Computed properties of Ni5Li (P4/mmm)

Ni5Li was modelled from Ni5Cu (P4/mmm) by replacing Cu by Ag, then replacing Ag by Li.

How was it computed?
r2SCAN: meta-GGA DFT (our DFT code), gave the structure
PBEsol: plane-wave DFT (our DFT code), relaxed for itself
AM05+SOC: plane-wave DFT (VASP), at the r2SCAN geometry

Computing times, on virtual CPUs of a shared AMD EPYC server
Method | k-points | One run
r2SCAN (our DFT code) | 15×15×4 | 72 s on 1 CPU
PBEsol (our DFT code) | 15×15×4 | 45 s on 1 CPU
AM05+SOC (VASP) | 15×15×4 | not given
r2SCAN (our DFT code, second run) | 15×15×4 | 62 s on 1 CPU
PBEsol+DMFT (w2dynamics) | 22×22×6 | not given
One run is the wall time to compute the 6-atom cell from scratch, at fixed geometry with those k-points, plus any analysis of its bands, orbitals and charges, which differs between methods. DMFT's k-points and times are for primitive cells, which can have fewer atoms, and one run covers its bands and all the iterations of its loop.

r2SCAN tends to overstate a metal's moments. The density of states is a broadened average over interpolated bands, and can be 20% or more from the value at the Fermi level itself. Bulk Ni5Li was computed with parallel spins. At its relaxed geometry under PBEsol, the lower of two antiparallel starts ends within 15 meV per magnetic atom, so the true order is left open.

Where are the atoms?
data_Ni5Li
_symmetry_space_group_name_H-M 'P4/mmm'
_symmetry_Int_Tables_number 123
_cell_length_a 2.452
_cell_length_b 2.452
_cell_length_c 10.89
_cell_angle_alpha 90
_cell_angle_beta 90
_cell_angle_gamma 90
loop_
_atom_site_label
_atom_site_fract_x
_atom_site_fract_y
_atom_site_fract_z
Ni1 0 0 0
Ni2 0 0 0.317
Ni3 0.5 0.5 0.1613
Li1 0.5 0.5 0.5

What does the calculation predict?
Formation energy (eV/atom): r2SCAN gives 0.047, PBEsol gives 0.036
Spin moment per atom (μB): r2SCAN gives 0.54, PBEsol gives 0.46, AM05+SOC gives 0.46
Volume per atom (Å³): r2SCAN gives 10.91, PBEsol gives 10.74
Bulk modulus (GPa): PBEsol gives 138
Density of states at E_F (states/eV per atom): r2SCAN gives 0.99, PBEsol gives 1.33, AM05+SOC gives 1.39
Shear modulus (GPa): PBEsol gives 74

It has no band gap in r2SCAN, and the states at the Fermi level are mainly Ni d. Dynamical mean-field theory (PBEsol+DMFT in w2dynamics; U = 8.5 eV and J = 0.93 eV on Ni d) describes the paramagnet at 600 K. Such results depend on U and J. The paramagnet is a Fermi liquid. It has a mass enhancement of 2.3 and no large unscreened d moment.

What is known of its stability?
At 0 K, r2SCAN finds no imaginary vibration at the zone centre. In r2SCAN it is unstable against its elements.